Relaxed structures: TaCo2Al

In TaCo2Al, one Al atom in 8 was replaced by Fe, Ni or As. All runs used one cell of 32 atoms, in which the atoms and the lattice relaxed.

Fe substituting for Al in TaCo2Al (Fm-3m), 1 in 8, spin-polarized, relaxed in r2SCAN:
{"group": "Fm-3m", "cell": {"a": 11.848}, "sites": [["Al", "4a", 0, 0, 0], ["Al", "24d", 0, 0.25, 0.25], ["Co", "32f", 0.1234, 0.1234, 0.3766], ["Co", "32f", 0.1255, 0.1255, 0.1255], ["Fe", "4b", 0, 0, 0.5], ["Ta", "8c", 0.25, 0.25, 0.25], ["Ta", "24e", 0, 0, 0.2485]]}

Fe substituting for Al in TaCo2Al (Fm-3m), 1 in 8, spin-polarized, relaxed in PBEsol:
{"group": "Fm-3m", "cell": {"a": 11.764}, "sites": [["Al", "4a", 0, 0, 0], ["Al", "24d", 0, 0.25, 0.25], ["Co", "32f", 0.1251, 0.1251, 0.3749], ["Co", "32f", 0.1251, 0.1251, 0.1251], ["Fe", "4b", 0, 0, 0.5], ["Ta", "8c", 0.25, 0.25, 0.25], ["Ta", "24e", 0, 0, 0.2514]]}

Fe substituting for Al in TaCo2Al (Fm-3m), 1 in 8, spin-polarized, relaxed in r2SCAN+rVV10:
{"group": "Fm-3m", "cell": {"a": 11.82}, "sites": [["Al", "4a", 0, 0, 0], ["Al", "24d", 0, 0.25, 0.25], ["Co", "32f", 0.1233, 0.1233, 0.3767], ["Co", "32f", 0.1255, 0.1255, 0.1255], ["Fe", "4b", 0, 0, 0.5], ["Ta", "8c", 0.25, 0.25, 0.25], ["Ta", "24e", 0, 0, 0.2486]]}

Ni substituting for Al in TaCo2Al (Fm-3m), 1 in 8, spin-polarized, relaxed in r2SCAN (doubtful):
{"group": "Fm-3m", "cell": {"a": 11.802}, "sites": [["Al", "4a", 0, 0, 0], ["Al", "24d", 0, 0.25, 0.25], ["Co", "32f", 0.1245, 0.1245, 0.1245], ["Co", "32f", 0.1271, 0.1271, 0.3729], ["Ni", "4b", 0, 0, 0.5], ["Ta", "8c", 0.25, 0.25, 0.25], ["Ta", "24e", 0, 0, 0.2553]]}

Ni substituting for Al in TaCo2Al (Fm-3m), 1 in 8, spin-polarized, relaxed in PBEsol:
{"group": "Fm-3m", "cell": {"a": 11.731}, "sites": [["Al", "4a", 0, 0, 0], ["Al", "24d", 0, 0.25, 0.25], ["Co", "32f", 0.1243, 0.1243, 0.1243], ["Co", "32f", 0.1275, 0.1275, 0.3725], ["Ni", "4b", 0, 0, 0.5], ["Ta", "8c", 0.25, 0.25, 0.25], ["Ta", "24e", 0, 0, 0.256]]}

Ni substituting for Al in TaCo2Al (Fm-3m), 1 in 8, spin-polarized, relaxed in r2SCAN+rVV10 (doubtful):
{"group": "Fm-3m", "cell": {"a": 11.771}, "sites": [["Al", "4a", 0, 0, 0], ["Al", "24d", 0, 0.25, 0.25], ["Co", "32f", 0.1245, 0.1245, 0.1245], ["Co", "32f", 0.1271, 0.1271, 0.3729], ["Ni", "4b", 0, 0, 0.5], ["Ta", "8c", 0.25, 0.25, 0.25], ["Ta", "24e", 0, 0, 0.2553]]}

As substituting for Al in TaCo2Al (Fm-3m), 1 in 8, spin-polarized, relaxed in r2SCAN:
{"group": "Fm-3m", "cell": {"a": 11.854}, "sites": [["Al", "4a", 0, 0, 0], ["Al", "24d", 0, 0.25, 0.25], ["As", "4b", 0, 0, 0.5], ["Co", "32f", 0.1247, 0.1247, 0.3753], ["Co", "32f", 0.1247, 0.1247, 0.1247], ["Ta", "8c", 0.25, 0.25, 0.25], ["Ta", "24e", 0, 0, 0.2487]]}

As substituting for Al in TaCo2Al (Fm-3m), 1 in 8, spin-polarized, relaxed in PBEsol:
{"group": "Fm-3m", "cell": {"a": 11.78}, "sites": [["Al", "4a", 0, 0, 0], ["Al", "24d", 0, 0.25, 0.25], ["As", "4b", 0, 0, 0.5], ["Co", "32f", 0.1246, 0.1246, 0.3754], ["Co", "32f", 0.1247, 0.1247, 0.1247], ["Ta", "8c", 0.25, 0.25, 0.25], ["Ta", "24e", 0, 0, 0.2489]]}

As substituting for Al in TaCo2Al (Fm-3m), 1 in 8, spin-polarized, relaxed in r2SCAN+rVV10:
{"group": "Fm-3m", "cell": {"a": 11.824}, "sites": [["Al", "4a", 0, 0, 0], ["Al", "24d", 0, 0.25, 0.25], ["As", "4b", 0, 0, 0.5], ["Co", "32f", 0.1247, 0.1247, 0.3753], ["Co", "32f", 0.1247, 0.1247, 0.1247], ["Ta", "8c", 0.25, 0.25, 0.25], ["Ta", "24e", 0, 0, 0.2487]]}
